Relaxed structures: SnGeSSe3

Sheets with different numbers of (100) layers were taken from layered SnGeSSe3, stacked as in the bulk. Indices refer to the conventional cell of the ordered crystal (P21/m). Each sheet stands free in vacuum, and its atoms and in-plane lattice relaxed.

SnGeSSe3 (P21/m), relaxed in rVV10 (our DFT code) (doubtful: it relaxed to a cell whose proportions differ from the given one's by over 8%):
{"group": "P2_1/m", "cell": {"a": 5.999, "b": 3.774, "c": 13.031, "beta": 90.29}, "sites": [["Ge", "2e", 0.0006, 0.75, 0.6224], ["S", "2e", 0.2423, 0.75, 0.78], ["Se", "2e", 0.2538, 0.25, 0.543], ["Se", "2e", 0.2602, 0.75, 0.3018], ["Se", "2e", 0.2717, 0.25, 0.0429], ["Sn", "2e", 0.0059, 0.25, 0.8697]]}

SnGeSSe3 (P21/m), relaxed in LDA (CP2K):
{"group": "P2_1/m", "cell": {"a": 5.85, "b": 3.651, "c": 12.6, "beta": 90.26}, "sites": [["Ge", "2e", 0.0008, 0.25, 0.378], ["S", "2e", 0.242, 0.75, 0.779], ["Se", "2e", 0.2524, 0.25, 0.543], ["Se", "2e", 0.2608, 0.75, 0.3025], ["Se", "2e", 0.2717, 0.25, 0.0425], ["Sn", "2e", 0.0041, 0.25, 0.8696]]}

A sheet of SnGeSSe3 (P21/m), 1 layer, relaxed in HSE06+D3 (VASP):
12
Lattice="12.6179 0 0 0 3.6588 0 0 0 16.2535" pbc="T T F"
Se 0.435 0.915 6.499
Se 3.831 2.744 6.513
Se 6.894 0.915 6.69
S 9.831 2.744 6.837
Sn 1.641 2.744 8.033
Ge 4.769 0.915 8.052
Sn 10.977 0.915 8.221
Ge 7.849 2.744 8.202
S 2.787 0.915 9.416
Se 5.723 2.744 9.563
Se 8.787 0.915 9.741
Se 12.183 2.744 9.755

A sheet of SnGeSSe3 (P21/m), 1 layer, relaxed in rVV10 (our DFT code):
12
Lattice="12.9177 0 0 0 3.7523 0 0 0 16.2535" pbc="T T F"
Se 0.448 0.938 6.452
Se 3.918 2.814 6.464
Se 7.058 0.938 6.631
S 10.072 2.814 6.79
Sn 1.679 2.814 8.038
Ge 4.881 0.938 8.059
Sn 11.238 0.938 8.216
Ge 8.037 2.814 8.195
S 2.846 0.938 9.464
Se 5.859 2.814 9.623
Se 9 0.938 9.789
Se 12.469 2.814 9.802

A sheet of SnGeSSe3 (P21/m), 1 layer, relaxed in r2SCAN+D3(BJ) (our DFT code):
12
Lattice="12.6584 0 0 0 3.674 0 0 0 16.2535" pbc="T T F"
Se 0.439 0.918 6.491
Se 3.841 2.755 6.504
Se 6.917 0.918 6.678
S 9.868 2.755 6.823
Sn 1.645 2.755 8.035
Ge 4.785 0.918 8.054
Sn 11.013 0.918 8.218
Ge 7.874 2.755 8.2
S 2.791 0.918 9.43
Se 5.742 2.755 9.575
Se 8.817 0.918 9.749
Se 12.22 2.755 9.763

A sheet of SnGeSSe3 (P21/m), 1 layer, relaxed in r2SCAN+D3(BJ)-ATM (our DFT code):
12
Lattice="12.662 0 0 0 3.6747 0 0 0 16.2535" pbc="T T F"
Se 0.439 0.919 6.491
Se 3.842 2.756 6.505
Se 6.919 0.919 6.679
S 9.87 2.756 6.823
Sn 1.646 2.756 8.036
Ge 4.786 0.919 8.054
Sn 11.016 0.919 8.218
Ge 7.876 2.756 8.2
S 2.792 0.919 9.43
Se 5.743 2.756 9.575
Se 8.82 0.919 9.748
Se 12.223 2.756 9.762

A sheet of SnGeSSe3 (P21/m), 1 layer, relaxed in LDA (CP2K):
12
Lattice="12.4971 0 0 0 3.6294 0 0 0 16.2535" pbc="T T F"
Se 0.431 0.907 6.496
Se 3.799 2.722 6.506
Se 6.831 0.907 6.674
S 9.734 2.722 6.823
Sn 1.626 2.722 8.034
Ge 4.726 0.907 8.054
Sn 10.872 0.907 8.22
Ge 7.771 2.722 8.199
S 2.763 0.907 9.431
Se 5.666 2.722 9.579
Se 8.698 0.907 9.747
Se 12.066 2.722 9.757

A sheet of SnGeSSe3 (P21/m), 2 layers, relaxed in HSE06+D3 (VASP):
24
Lattice="12.6233 0 0 0 3.6587 0 0 0 22.1957" pbc="T T F"
Se 0.471 0.915 6.295
Se 3.855 2.744 6.34
Se 6.905 0.915 6.497
S 9.845 2.744 6.609
Sn 1.658 2.744 7.847
Ge 4.791 0.915 7.879
Sn 10.996 0.915 7.985
Ge 7.873 2.744 7.998
S 2.799 0.915 9.238
Se 5.757 2.744 9.381
Se 8.822 0.915 9.525
Se 12.184 2.744 9.531
Se 0.48 0.915 12.664
Se 3.843 2.744 12.671
Se 6.907 0.915 12.815
S 9.865 2.744 12.958
Ge 4.791 0.915 14.197
Sn 1.668 2.744 14.21
Sn 11.006 0.915 14.349
Ge 7.873 2.744 14.317
S 2.82 0.915 15.587
Se 5.759 2.744 15.699
Se 8.809 0.915 15.856
Se 12.194 2.744 15.901

A sheet of SnGeSSe3 (P21/m), 2 layers, relaxed in rVV10 (our DFT code):
24
Lattice="12.9752 0 0 0 3.7676 0 0 0 22.1957" pbc="T T F"
Se 0.513 0.942 6.41
Se 3.961 2.826 6.498
Se 7.082 0.942 6.615
S 10.108 2.826 6.689
Sn 1.7 2.826 8.039
Ge 4.921 0.942 8.089
Sn 11.299 0.942 8.089
Ge 8.096 2.826 8.148
S 2.852 0.942 9.481
Se 5.934 2.826 9.632
Se 9.098 0.942 9.716
Se 12.484 2.826 9.713
Se 0.533 0.942 12.483
Se 3.919 2.826 12.479
Se 7.083 0.942 12.564
S 10.165 2.826 12.714
Ge 4.921 0.942 14.048
Sn 1.719 2.826 14.106
Ge 8.097 2.826 14.107
Sn 11.318 0.942 14.157
S 2.909 0.942 15.507
Se 5.935 2.826 15.581
Se 9.056 0.942 15.698
Se 12.505 2.826 15.786

A sheet of SnGeSSe3 (P21/m), 2 layers, relaxed in r2SCAN+D3(BJ) (our DFT code):
24
Lattice="12.6702 0 0 0 3.6748 0 0 0 22.1957" pbc="T T F"
Se 0.49 0.919 6.369
Se 3.867 2.756 6.429
Se 6.925 0.919 6.564
S 9.883 2.756 6.655
Sn 1.664 2.756 7.946
Ge 4.81 0.919 7.975
Sn 11.037 0.919 8.04
Ge 7.905 2.756 8.066
S 2.804 0.919 9.351
Se 5.79 2.756 9.48
Se 8.865 0.919 9.6
Se 12.211 2.756 9.609
Se 0.501 0.919 12.586
Se 3.846 2.756 12.596
Se 6.921 0.919 12.716
S 9.907 2.756 12.845
Ge 4.806 0.919 14.13
Sn 11.047 0.919 14.25
Sn 1.674 2.756 14.156
Ge 7.901 2.756 14.221
S 2.828 0.919 15.541
Se 5.786 2.756 15.632
Se 8.845 0.919 15.767
Se 12.222 2.756 15.826

A sheet of SnGeSSe3 (P21/m), 2 layers, relaxed in r2SCAN+D3(BJ)-ATM (our DFT code):
24
Lattice="12.6775 0 0 0 3.6769 0 0 0 22.1957" pbc="T T F"
Se 0.492 0.919 6.344
Se 3.874 2.758 6.4
Se 6.936 0.919 6.539
S 9.895 2.758 6.635
Ge 4.818 0.919 7.946
Sn 1.67 2.758 7.917
Sn 11.049 0.919 8.021
Ge 7.914 2.758 8.043
S 2.811 0.919 9.321
Se 5.795 2.758 9.453
Se 8.874 0.919 9.579
Se 12.227 2.758 9.587
Se 0.492 0.919 12.609
Se 3.845 2.758 12.617
Se 6.923 0.919 12.743
S 9.908 2.758 12.874
Ge 4.804 0.919 14.153
Sn 1.67 2.758 14.175
Ge 7.901 2.758 14.25
Sn 11.048 0.919 14.279
S 2.823 0.919 15.56
Se 5.783 2.758 15.657
Se 8.845 0.919 15.796
Se 12.227 2.758 15.852

A sheet of SnGeSSe3 (P21/m), 2 layers, relaxed in LDA (CP2K):
24
Lattice="12.5554 0 0 0 3.6448 0 0 0 22.1957" pbc="T T F"
Se 0.506 0.911 6.552
Se 3.847 2.734 6.636
Se 6.859 0.911 6.75
S 9.776 2.734 6.812
Sn 1.653 2.734 8.135
Ge 4.773 0.911 8.179
Sn 10.938 0.911 8.184
Ge 7.837 2.734 8.244
S 2.778 0.911 9.547
Se 5.751 2.734 9.68
Se 8.802 0.911 9.764
Se 12.083 2.734 9.763
Se 0.514 0.911 12.433
Se 3.794 2.734 12.431
Se 6.846 0.911 12.516
S 9.818 2.734 12.649
Ge 4.76 0.911 13.952
Sn 1.658 2.734 14.012
Ge 7.823 2.734 14.017
Sn 10.943 0.911 14.061
S 2.82 0.911 15.383
Se 5.737 2.734 15.446
Se 8.749 0.911 15.56
Se 12.09 2.734 15.644
